Computed properties of ZrRuCuZn (Pmmm)

This crystal was built from ZrRuRhZn (Pmmm) by replacing Rh by Cu.

We optimised the atoms and lattice with plane-wave r2SCAN, keeping the symmetry. For comparison we relaxed it with the hybrid HSE06.

Computing times, on virtual CPUs of a shared AMD EPYC server
Method | k-points | One run
r2SCAN | 11×9×9 | 52 s on 1 CPU
r2SCAN+rVV10 | 11×9×9 | 33 s on 1 CPU
HSE06 | 9×7×7 | 59 s on 2 CPUs
HISS | 9×7×7 | 63 s on 2 CPUs
One run is the wall time to compute the 4-atom cell from scratch, at fixed geometry with those k-points, plus any analysis of its bands, orbitals and charges, which differs between methods.

The plasma energy is the unscreened one, from the bands' slopes on the Fermi surface, which was sampled on a fine grid of its own, and not on the k-mesh. It is not the plasmon's energy, which is shifted by transitions between bands. Among metals that have been measured, Drude fits to optical data mostly come within 10% of such values for simple and noble metals. They are up to about 40% lower for transition metals and their compounds, and lower still for strongly correlated ones. The mean over directions is a root mean square. The resistivity is only the part that phonons cause in a perfect, ordered crystal, by the Boltzmann equation with harmonic phonons and no thermal expansion. In tests, half of 74 compounds measured 1.1 to 2 times r2SCAN's value, or 1.2 to 2.1 times PBEsol's, in part from their defects. A quarter measured more, carbides often several times as much, and a few about a third less than was computed. The mean over directions is the inverse of the mean conductivity, and is near a polycrystal's value. HSE06 tends to make a metal's bands too wide and its moments too large, so a GGA is often nearer to measurement.

{"space_group": "Pmmm (No. 47)", "abc_angstrom": [3.627, 3.874, 4.283], "angles": [90, 90, 90], "sites": [["Zn", "1g", 0, 0.5, 0.5], ["Zr", "1a", 0, 0, 0], ["Ru", "1f", 0.5, 0.5, 0], ["Cu", "1d", 0.5, 0, 0.5]]}

At 0 K, r2SCAN finds no imaginary vibration in a supercell of 144 atoms.

Formation energy (eV/atom): r2SCAN gives −0.252, HSE06 gives −0.277
Volume per atom (Å³): r2SCAN gives 15.05, HSE06 gives 15.16
Resistivity from phonons at 300 K (mean over directions), in μΩ cm: r2SCAN gives 30.8
Drude plasma energy (mean over directions), in eV: r2SCAN gives 4.78

It has no band gap in r2SCAN. It has none in HSE06 or HISS either.